Relaxed structures: Ni4AgIn

In Ni4AgIn, one Ag atom in 4 was replaced by Pd or Au. All runs used one cell of 24 atoms, in which the atoms and the lattice relaxed.

Ni4AgIn (F-43m), not the ground state, relaxed in vdW-DF3-opt1 (Quantum ESPRESSO) (doubtful):
{"group": "F-43m", "cell": {"a": 6.746}, "sites": [["Ag", "4a", 0, 0, 0], ["In", "4d", 0.25, 0.25, 0.75], ["Ni", "16e", 0.1251, 0.1251, 0.3749]]}

Ni4AgIn (F-43m), not the ground state, relaxed in r2SCAN+SOC (our DFT code) (doubtful):
{"group": "F-43m", "cell": {"a": 6.786}, "sites": [["Ag", "4a", 0, 0, 0], ["In", "4d", 0.25, 0.25, 0.75], ["Ni", "16e", 0.125, 0.125, 0.375]]}

Ni4AgIn (F-43m), not the ground state, relaxed in HSE06 (our DFT code) (doubtful):
{"group": "F-43m", "cell": {"a": 6.796}, "sites": [["Ag", "4a", 0, 0, 0], ["In", "4d", 0.25, 0.25, 0.75], ["Ni", "16e", 0.125, 0.125, 0.375]]}

Ni4AgIn (F-43m), not the ground state, relaxed in HISS (our DFT code) (doubtful):
{"group": "F-43m", "cell": {"a": 6.768}, "sites": [["Ag", "4a", 0, 0, 0], ["In", "4d", 0.25, 0.25, 0.75], ["Ni", "16e", 0.1249, 0.1249, 0.3751]]}

Pd substituting for Ag in Ni4AgIn (F-43m), 1 in 4, not the ground state, relaxed in r2SCAN (our DFT code) (doubtful):
{"group": "P-43m", "cell": {"a": 6.768}, "sites": [["Ag", "3c", 0, 0.5, 0.5], ["In", "4e", 0.2468, 0.2468, 0.7532], ["Ni", "4e", 0.3751, 0.3751, 0.3751], ["Ni", "12i", 0.1251, 0.1251, 0.3744], ["Pd", "1a", 0, 0, 0]]}

Pd substituting for Ag in Ni4AgIn (F-43m), 1 in 4, not the ground state, relaxed in PBEsol (our DFT code) (doubtful):
{"group": "P-43m", "cell": {"a": 6.741}, "sites": [["Ag", "3c", 0, 0.5, 0.5], ["In", "4e", 0.2471, 0.2471, 0.7529], ["Ni", "4e", 0.375, 0.375, 0.375], ["Ni", "12i", 0.125, 0.125, 0.3744], ["Pd", "1a", 0, 0, 0]]}

Pd substituting for Ag in Ni4AgIn (F-43m), 1 in 4, not the ground state, relaxed in vdW-DF3-opt1 (Quantum ESPRESSO) (doubtful):
{"group": "P-43m", "cell": {"a": 6.73}, "sites": [["Ag", "3c", 0, 0.5, 0.5], ["In", "4e", 0.247, 0.247, 0.753], ["Ni", "4e", 0.375, 0.375, 0.375], ["Ni", "12i", 0.1251, 0.1251, 0.3746], ["Pd", "1a", 0, 0, 0]]}

Pd substituting for Ag in Ni4AgIn (F-43m), 1 in 4, not the ground state, relaxed in r2SCAN+SOC (our DFT code) (doubtful):
{"group": "P-43m", "cell": {"a": 6.768}, "sites": [["Ag", "3c", 0, 0.5, 0.5], ["In", "4e", 0.2469, 0.2469, 0.7531], ["Ni", "4e", 0.3751, 0.3751, 0.3751], ["Ni", "12i", 0.125, 0.125, 0.3744], ["Pd", "1a", 0, 0, 0]]}

Pd substituting for Ag in Ni4AgIn (F-43m), 1 in 4, not the ground state, relaxed in HSE06 (our DFT code) (doubtful):
{"group": "P-43m", "cell": {"a": 6.778}, "sites": [["Ag", "3c", 0, 0.5, 0.5], ["In", "4e", 0.2456, 0.2456, 0.7544], ["Ni", "4e", 0.3754, 0.3754, 0.3754], ["Ni", "12i", 0.1255, 0.1255, 0.3752], ["Pd", "1a", 0, 0, 0]]}

Pd substituting for Ag in Ni4AgIn (F-43m), 1 in 4, not the ground state, relaxed in HISS (our DFT code) (doubtful):
{"group": "P-43m", "cell": {"a": 6.75}, "sites": [["Ag", "3c", 0, 0.5, 0.5], ["In", "4e", 0.2452, 0.2452, 0.7548], ["Ni", "4e", 0.3755, 0.3755, 0.3755], ["Ni", "12i", 0.1256, 0.1256, 0.3754], ["Pd", "1a", 0, 0, 0]]}

Au substituting for Ag in Ni4AgIn (F-43m), 1 in 4, not the ground state, relaxed in r2SCAN (our DFT code) (doubtful):
{"group": "P-43m", "cell": {"a": 6.784}, "sites": [["Ag", "3c", 0, 0.5, 0.5], ["Au", "1a", 0, 0, 0], ["In", "4e", 0.2512, 0.2512, 0.7488], ["Ni", "4e", 0.3749, 0.3749, 0.3749], ["Ni", "12i", 0.1248, 0.1248, 0.3743]]}

Au substituting for Ag in Ni4AgIn (F-43m), 1 in 4, not the ground state, relaxed in PBEsol (our DFT code) (doubtful):
{"group": "P-43m", "cell": {"a": 6.757}, "sites": [["Ag", "3c", 0, 0.5, 0.5], ["Au", "1a", 0, 0, 0], ["In", "4e", 0.2513, 0.2513, 0.7487], ["Ni", "4e", 0.3749, 0.3749, 0.3749], ["Ni", "12i", 0.1248, 0.1248, 0.3743]]}

Au substituting for Ag in Ni4AgIn (F-43m), 1 in 4, not the ground state, relaxed in vdW-DF3-opt1 (Quantum ESPRESSO) (doubtful):
{"group": "P-43m", "cell": {"a": 6.747}, "sites": [["Ag", "3c", 0, 0.5, 0.5], ["Au", "1a", 0, 0, 0], ["In", "4e", 0.2514, 0.2514, 0.7486], ["Ni", "4e", 0.3749, 0.3749, 0.3749], ["Ni", "12i", 0.1248, 0.1248, 0.3744]]}

Au substituting for Ag in Ni4AgIn (F-43m), 1 in 4, not the ground state, relaxed in r2SCAN+SOC (our DFT code) (doubtful):
{"group": "P-43m", "cell": {"a": 6.784}, "sites": [["Ag", "3c", 0, 0.5, 0.5], ["Au", "1a", 0, 0, 0], ["In", "4e", 0.2512, 0.2512, 0.7488], ["Ni", "4e", 0.3749, 0.3749, 0.3749], ["Ni", "12i", 0.1246, 0.1246, 0.374]]}

Au substituting for Ag in Ni4AgIn (F-43m), 1 in 4, not the ground state, relaxed in HSE06 (our DFT code) (doubtful):
{"group": "P-43m", "cell": {"a": 6.794}, "sites": [["Ag", "3c", 0, 0.5, 0.5], ["Au", "1a", 0, 0, 0], ["In", "4e", 0.2508, 0.2508, 0.7492], ["Ni", "4e", 0.375, 0.375, 0.375], ["Ni", "12i", 0.1248, 0.1248, 0.3744]]}

Au substituting for Ag in Ni4AgIn (F-43m), 1 in 4, not the ground state, relaxed in HISS (our DFT code) (doubtful):
{"group": "P-43m", "cell": {"a": 6.765}, "sites": [["Ag", "3c", 0, 0.5, 0.5], ["Au", "1a", 0, 0, 0], ["In", "4e", 0.2506, 0.2506, 0.7494], ["Ni", "4e", 0.3751, 0.3751, 0.3751], ["Ni", "12i", 0.1248, 0.1248, 0.3745]]}
